Relaxed structures: Ge2Si5C5Sn2

One point defect at a time was put into Ge2Si5C5Sn2: Ge vacancy (site 1 of 2); Ge-on-Sn antisite (site 1 of 2); Cu interstitial. The perfect cell has 42 atoms. Its lattice was held, and the atoms relaxed.

A neutral Ge vacancy (site 1 of 2) in Ge2Si5C5Sn2 (R3m), 42-atom cell, relaxed in r2SCAN:
41
Lattice="0 -5.935 0 -5.1398 2.9675 0 1.7133 -0.9892 -20.1994" pbc="T T T"
Si -1.719 -2.965 -19.88
Si -3.432 0.003 -19.886
Si -0.005 0.003 -19.88
Ge -1.708 -2.97 -17.5
Ge -3.421 -0.003 -17.514
Ge 0.005 -0.003 -17.5
Si -3.419 -1.976 -16.382
Si 0.012 -1.985 -16.383
Si -1.712 0.982 -16.382
C -3.414 -1.981 -14.538
C 0.016 -1.987 -14.54
C -1.705 0.979 -14.538
Sn 0.013 -3.964 -13.697
Sn -1.699 -0.998 -13.694
Sn -3.414 1.971 -13.697
C -0.015 -3.99 -11.508
C -3.405 -3.928 -11.508
C -1.653 -1.024 -11.501
Si 0.026 -5.945 -10.981
Si -1.692 -2.985 -10.981
Si -3.401 -0.015 -10.747
Ge 0.033 -5.893 -8.576
Ge -1.733 -3.017 -8.576
Si 0.285 -2.143 -7.576
Si -3.371 -1.502 -7.594
Si -2.098 0.703 -7.594
C -0.005 -1.975 -5.721
C -3.438 -1.928 -5.741
C -1.763 0.974 -5.741
Sn -0.04 -3.96 -4.936
Sn -3.444 -3.921 -4.936
Sn -1.72 -0.985 -4.9
C -0.021 -3.957 -2.695
C -3.436 -3.939 -2.695
C -1.715 -0.988 -2.676
Si -3.436 0.005 -2.157
Si -0.008 -5.928 -2.146
Si -1.723 -2.964 -2.146
C -0.004 -5.93 -0.24
C -1.72 -2.966 -0.24
C -3.434 0.004 -0.248

A neutral Ge vacancy (site 1 of 2) in Ge2Si5C5Sn2 (R3m), 42-atom cell, relaxed in PBEsol:
41
Lattice="0 -5.8915 0 -5.1022 2.9458 0 1.7007 -0.9819 -20.2783" pbc="T T T"
Si -1.701 -2.945 -20.003
Si -3.402 0 -20.009
Si -0.001 0 -20.003
Ge -1.7 -2.945 -17.605
Ge -3.4 -0.001 -17.618
Ge 0 -0.001 -17.605
Si -3.401 -1.958 -16.423
Si 0.006 -1.967 -16.423
Si -1.705 0.979 -16.423
C -3.4 -1.961 -14.582
C 0.004 -1.966 -14.582
C -1.702 0.98 -14.582
Sn 0.002 -3.928 -13.726
Sn -1.7 -0.982 -13.726
Sn -3.4 1.962 -13.726
C -3.4 -3.901 -11.534
C -0.022 -3.943 -11.534
C -1.675 -0.997 -11.533
Si 0.003 -5.892 -11.022
Si -1.699 -2.948 -11.022
Si -3.399 -0.001 -10.775
Ge 0.005 -5.886 -8.617
Ge -1.703 -2.952 -8.617
Si 0.381 -2.184 -7.599
Si -3.395 -1.509 -7.599
Si -2.091 0.749 -7.599
C 0.023 -1.977 -5.757
C -3.403 -1.931 -5.758
C -1.73 0.967 -5.758
Sn -3.403 -3.905 -4.929
Sn -0.021 -3.938 -4.929
Sn -1.684 -0.991 -4.925
C -3.403 -3.917 -2.702
C -0.01 -3.932 -2.702
C -1.693 -0.986 -2.699
Si -0.001 -5.89 -2.168
Si -1.702 -2.946 -2.168
Si -3.402 0 -2.18
C 0 -5.89 -0.256
C -1.702 -2.946 -0.256
C -3.402 0 -0.264

A neutral Ge-on-Sn antisite (site 1 of 2) in Ge2Si5C5Sn2 (R3m), 42-atom cell, relaxed in r2SCAN:
42
Lattice="0 -5.935 0 -5.1398 2.9675 0 1.7133 -0.9892 -20.1994" pbc="T T T"
Si -1.713 -2.968 -19.909
Si -3.426 0 -19.909
Si 0 0 -19.909
Ge -1.712 -2.965 -17.527
Ge -3.428 -0.002 -17.527
Ge 0.001 -0.001 -17.527
Si -3.427 -1.98 -16.418
Si 0.001 -1.978 -16.418
Si -1.714 0.99 -16.422
C -3.427 -1.98 -14.554
C 0.001 -1.978 -14.554
C -1.714 0.99 -14.557
Sn 0 -3.957 -13.744
Sn -1.713 -0.989 -13.744
Sn -3.426 1.978 -13.737
C 0 -3.957 -11.512
C -1.713 -0.989 -11.512
C -3.427 1.978 -11.496
Si -1.707 -2.964 -10.971
Si -3.427 -0.007 -10.971
Si -0.006 0.004 -10.97
Ge -1.687 -2.952 -8.59
Ge -3.427 -0.03 -8.59
Ge -0.026 0.015 -8.589
Si -3.427 -2.022 -7.482
Si 0.038 -1.957 -7.482
Si -1.751 1.011 -7.482
C -3.427 -2.108 -5.608
C 0.112 -1.914 -5.608
C -1.826 1.054 -5.608
Sn 0 -3.957 -4.872
Sn -1.713 -0.989 -4.872
Ge -3.427 1.978 -4.869
C -3.427 1.978 -2.813
C 0 -3.957 -2.683
C -1.713 -0.989 -2.683
Si -1.713 -2.968 -2.172
Si -3.426 0 -2.172
Si 0 0 -2.172
C -1.724 -2.974 -0.269
C -3.426 0.012 -0.269
C 0.011 -0.006 -0.268

A neutral Ge-on-Sn antisite (site 1 of 2) in Ge2Si5C5Sn2 (R3m), 42-atom cell, relaxed in PBEsol:
42
Lattice="0 -5.8915 0 -5.1022 2.9458 0 1.7007 -0.9819 -20.2783" pbc="T T T"
Si -1.701 -2.946 -20.025
Si -3.402 0 -20.025
Si 0 0 -20.025
Ge -1.7 -2.943 -17.631
Ge -3.403 -0.002 -17.631
Ge 0.001 -0.001 -17.631
Si -3.401 -1.965 -16.462
Si 0.001 -1.963 -16.462
Si -1.702 0.983 -16.466
C -3.402 -1.965 -14.607
C 0.001 -1.963 -14.607
C -1.702 0.983 -14.61
Sn -0.001 -3.928 -13.782
Sn -1.701 -0.981 -13.782
Sn -3.401 1.964 -13.774
C 0 -3.928 -11.552
C -1.701 -0.982 -11.552
C -3.401 1.964 -11.535
Si -1.695 -2.942 -11.034
Si -3.402 -0.007 -11.034
Si -0.006 0.003 -11.034
Ge -1.666 -2.926 -8.646
Ge -3.401 -0.039 -8.646
Ge -0.034 0.02 -8.646
Si -3.401 -2.017 -7.478
Si 0.046 -1.938 -7.478
Si -1.746 1.008 -7.478
C -3.401 -2.094 -5.61
C 0.112 -1.899 -5.61
C -1.813 1.047 -5.61
Sn 0 -3.928 -4.868
Sn -1.701 -0.982 -4.868
Ge -3.401 1.964 -4.86
C -3.401 1.964 -2.815
C 0 -3.928 -2.686
C -1.701 -0.982 -2.686
Si -1.702 -2.947 -2.186
Si -3.401 0.002 -2.186
Si 0.001 -0.001 -2.186
C -1.711 -2.952 -0.278
C -3.402 0.012 -0.278
C 0.01 -0.006 -0.278

A neutral Cu interstitial in Ge2Si5C5Sn2 (R3m), 42-atom cell, relaxed in r2SCAN:
43
Lattice="0 -5.935 0 -5.1398 2.9675 0 1.7133 -0.9892 -20.1994" pbc="T T T"
Si -3.284 0.22 -19.953
Si -1.81 -2.727 -19.94
Si 0.039 -0.619 -19.682
Ge -0.193 -4.393 -18.766
Cu -1.979 -2.862 -17.62
Ge -2.649 -0.484 -17.615
Ge 0.99 -1.05 -17.491
Si 0.943 -4.767 -16.269
Si -1.478 -4.716 -16.282
Si -0.217 -2.538 -16.16
C -3.674 -1.98 -14.46
C -1.872 1.004 -14.455
C -0.203 -2.048 -14.376
Sn -1.927 -0.999 -13.742
Sn -3.617 1.971 -13.724
Sn -0.196 -3.991 -13.513
C -1.869 -0.955 -11.486
C -3.573 2.009 -11.475
C -0.149 -3.93 -11.354
Si -1.87 -2.92 -10.927
Si -3.554 0.042 -10.928
Si -0.142 0.018 -10.925
Ge -0.073 -5.861 -8.589
Ge -1.793 -2.86 -8.588
Ge -3.49 0.091 -8.591
Si -1.773 -4.84 -7.523
Si -3.503 -1.88 -7.505
Si -0.056 -1.891 -7.502
C -1.746 -4.82 -5.686
C -3.473 -1.857 -5.665
C -0.025 -1.863 -5.664
Sn -3.444 -3.832 -4.867
Sn -0.041 -3.833 -4.859
Sn -1.742 -0.863 -4.902
C -3.385 -3.799 -2.686
C 0.011 -3.799 -2.682
C -1.684 -0.82 -2.746
Si 0.03 -5.788 -2.175
Si -3.384 0.144 -2.181
Si -1.678 -2.759 -2.093
C -5.022 -2.88 -0.331
C -1.653 -2.332 -0.277
C -3.466 0.065 -0.341

A neutral Cu interstitial in Ge2Si5C5Sn2 (R3m), 42-atom cell, relaxed in PBEsol:
43
Lattice="0 -5.8915 0 -5.1022 2.9458 0 1.7007 -0.9819 -20.2783" pbc="T T T"
Si -1.81 -2.7 -20.027
Si -3.274 0.232 -20.036
Si 0.016 -0.618 -19.772
Ge -0.178 -4.351 -18.817
Cu -1.949 -2.862 -17.703
Ge -2.569 -0.507 -17.711
Ge 1 -1.066 -17.591
Si 0.97 -4.75 -16.33
Si -1.465 -4.702 -16.335
Si -0.2 -2.535 -16.226
C -3.639 -1.978 -14.52
C -1.853 0.984 -14.514
C -0.195 -2.045 -14.442
Sn -1.907 -1.004 -13.788
Sn -3.586 1.943 -13.769
Sn -0.188 -3.974 -13.562
C -1.858 -0.956 -11.534
C -3.55 1.987 -11.522
C -0.152 -3.907 -11.399
Si -1.862 -2.906 -10.997
Si -3.533 0.034 -10.997
Si -0.147 0.008 -10.995
Ge -3.459 0.098 -8.652
Ge -0.07 -5.814 -8.649
Ge -1.779 -2.827 -8.648
Si -1.756 -4.793 -7.528
Si -3.48 -1.858 -7.508
Si -0.052 -1.873 -7.506
C -1.732 -4.773 -5.696
C -3.448 -1.832 -5.673
C -0.024 -1.839 -5.672
Sn -3.42 -3.793 -4.861
Sn -0.042 -3.794 -4.852
Sn -1.73 -0.845 -4.897
C -3.369 -3.76 -2.686
C 0 -3.76 -2.681
C -1.681 -0.806 -2.743
Si 0.019 -5.737 -2.181
Si -3.375 0.154 -2.188
Si -1.679 -2.734 -2.098
C -4.999 -2.841 -0.332
C -1.664 -2.305 -0.279
C -3.461 0.086 -0.344
